Relaxed structures: Nb2AuC

In Nb2AuC, every Nb atom was replaced by Ti, Zr or Mo. Each began in the structure of Nb2AuC, and the atoms and the lattice relaxed within its symmetry.

Nb2AuC (R-3m), relaxed in SOGGA (VASP):
{"group": "R-3m", "cell": {"a": 3.12, "c": 20.652}, "sites": [["Au", "3a", 0, 0, 0], ["C", "3b", 0, 0, 0.5], ["Nb", "6c", 0, 0, 0.2237]]}

Nb2AuC (R-3m), relaxed in r2SCAN+SOC (our DFT code):
{"group": "R-3m", "cell": {"a": 3.163, "c": 20.743}, "sites": [["Au", "3a", 0, 0, 0], ["C", "3b", 0, 0, 0.5], ["Nb", "6c", 0, 0, 0.2236]]}

Ti2AuC (R-3m), relaxed in PBEsol (our DFT code):
{"group": "R-3m", "cell": {"a": 3.026, "c": 20.46}, "sites": [["Au", "3a", 0, 0, 0], ["C", "3b", 0, 0, 0.5], ["Ti", "6c", 0, 0, 0.2234]]}

Ti2AuC (R-3m), relaxed in SOGGA (VASP):
{"group": "R-3m", "cell": {"a": 3.013, "c": 20.445}, "sites": [["Au", "3a", 0, 0, 0], ["C", "3b", 0, 0, 0.5], ["Ti", "6c", 0, 0, 0.2235]]}

Ti2AuC (R-3m), relaxed in r2SCAN+SOC (our DFT code):
{"group": "R-3m", "cell": {"a": 3.062, "c": 20.412}, "sites": [["Au", "3a", 0, 0, 0], ["C", "3b", 0, 0, 0.5], ["Ti", "6c", 0, 0, 0.2239]]}

Ti2AuC (R-3m), relaxed in HSE06 (our DFT code):
{"group": "R-3m", "cell": {"a": 3.045, "c": 20.543}, "sites": [["Au", "3a", 0, 0, 0], ["C", "3b", 0, 0, 0.5], ["Ti", "6c", 0, 0, 0.2232]]}

Zr2AuC (R-3m), relaxed in PBEsol (our DFT code):
{"group": "R-3m", "cell": {"a": 3.309, "c": 21.005}, "sites": [["Au", "3a", 0, 0, 0], ["C", "3b", 0, 0, 0.5], ["Zr", "6c", 0, 0, 0.2274]]}

Zr2AuC (R-3m), relaxed in SOGGA (VASP):
{"group": "R-3m", "cell": {"a": 3.296, "c": 21.0}, "sites": [["Au", "3a", 0, 0, 0], ["C", "3b", 0, 0, 0.5], ["Zr", "6c", 0, 0, 0.2275]]}

Zr2AuC (R-3m), relaxed in r2SCAN+SOC (our DFT code):
{"group": "R-3m", "cell": {"a": 3.352, "c": 21.018}, "sites": [["Au", "3a", 0, 0, 0], ["C", "3b", 0, 0, 0.5], ["Zr", "6c", 0, 0, 0.2279]]}

Zr2AuC (R-3m), relaxed in HSE06 (our DFT code):
{"group": "R-3m", "cell": {"a": 3.328, "c": 21.253}, "sites": [["Au", "3a", 0, 0, 0], ["C", "3b", 0, 0, 0.5], ["Zr", "6c", 0, 0, 0.227]]}

Mo2AuC (R-3m), relaxed in PBEsol (our DFT code):
{"group": "R-3m", "cell": {"a": 3.064, "c": 20.167}, "sites": [["Au", "3a", 0, 0, 0], ["C", "3b", 0, 0, 0.5], ["Mo", "6c", 0, 0, 0.2213]]}

Mo2AuC (R-3m), relaxed in SOGGA (VASP):
{"group": "R-3m", "cell": {"a": 3.049, "c": 20.171}, "sites": [["Au", "3a", 0, 0, 0], ["C", "3b", 0, 0, 0.5], ["Mo", "6c", 0, 0, 0.2215]]}

Mo2AuC (R-3m), relaxed in r2SCAN+SOC (our DFT code):
{"group": "R-3m", "cell": {"a": 3.092, "c": 20.173}, "sites": [["Au", "3a", 0, 0, 0], ["C", "3b", 0, 0, 0.5], ["Mo", "6c", 0, 0, 0.2212]]}

Mo2AuC (R-3m), relaxed in HSE06 (our DFT code):
{"group": "R-3m", "cell": {"a": 3.068, "c": 20.246}, "sites": [["Au", "3a", 0, 0, 0], ["C", "3b", 0, 0, 0.5], ["Mo", "6c", 0, 0, 0.2205]]}

Mo2AuC (R-3m), held on the lattice of Nb2AuC, relaxed in r2SCAN (our DFT code):
{"group": "R-3m", "cell": {"a": 3.166, "c": 20.776}, "sites": [["Au", "3a", 0, 0, 0], ["C", "3b", 0, 0, 0.5], ["Mo", "6c", 0, 0, 0.2192]]}

Mo2AuC (R-3m), held on the lattice of Nb2AuC, relaxed in PBEsol (our DFT code):
{"group": "R-3m", "cell": {"a": 3.135, "c": 20.681}, "sites": [["Au", "3a", 0, 0, 0], ["C", "3b", 0, 0, 0.5], ["Mo", "6c", 0, 0, 0.2197]]}

Mo2AuC (R-3m), held on the lattice of Nb2AuC, relaxed in SOGGA (VASP):
{"group": "R-3m", "cell": {"a": 3.12, "c": 20.652}, "sites": [["Au", "3a", 0, 0, 0], ["C", "3b", 0, 0, 0.5], ["Mo", "6c", 0, 0, 0.2199]]}

Mo2AuC (R-3m), held on the lattice of Nb2AuC, relaxed in r2SCAN+SOC (our DFT code):
{"group": "R-3m", "cell": {"a": 3.163, "c": 20.744}, "sites": [["Au", "3a", 0, 0, 0], ["C", "3b", 0, 0, 0.5], ["Mo", "6c", 0, 0, 0.2195]]}

Mo2AuC (R-3m), held on the lattice of Nb2AuC, relaxed in HSE06 (our DFT code):
{"group": "R-3m", "cell": {"a": 3.142, "c": 20.847}, "sites": [["Au", "3a", 0, 0, 0], ["C", "3b", 0, 0, 0.5], ["Mo", "6c", 0, 0, 0.2186]]}
